Relaxed structures: S

In pure S, every S atom was replaced by Se or Te. Each began in the structure of S, and the atoms and the lattice relaxed within its symmetry.

S (Cmme), relaxed in rev-vdW-DF2 (Quantum ESPRESSO):
{"group": "Cmme", "cell": {"a": 3.891, "b": 9.684, "c": 5.123}, "sites": [["S", "8m", 0, 0.1518, 0.8085]]}

S (Cmme), relaxed in vdW-DF-cx (VASP):
{"group": "Cmme", "cell": {"a": 3.84, "b": 9.598, "c": 5.094}, "sites": [["S", "8m", 0, 0.1515, 0.8086]]}

Se (I4/mmm), relaxed in rev-vdW-DF2 (Quantum ESPRESSO) (doubtful):
{"group": "I4/mmm", "cell": {"a": 3.161, "c": 10.186}, "sites": [["Se", "4e", 0, 0, 0.11]]}

Se (started in I4/mmm), relaxed in vdW-DF-cx (VASP):
{"group": "Fmmm", "cell": {"a": 4.288, "b": 4.29, "c": 10.0}, "sites": [["Se", "8i", 0, 0, 0.1159]]}

Te (Fmmm), unstable to distortion according to a learned potential, relaxed in vdW-DF-cx (VASP):
{"group": "Fmmm", "cell": {"a": 4.059, "b": 4.948, "c": 11.949}, "sites": [["Te", "8i", 0, 0, 0.1232]]}

Te (Fmmm), unstable to distortion according to a learned potential, relaxed in r2SCAN+D3(BJ) (VASP):
{"group": "Fmmm", "cell": {"a": 4.249, "b": 4.887, "c": 11.995}, "sites": [["Te", "8i", 0, 0, 0.1189]]}
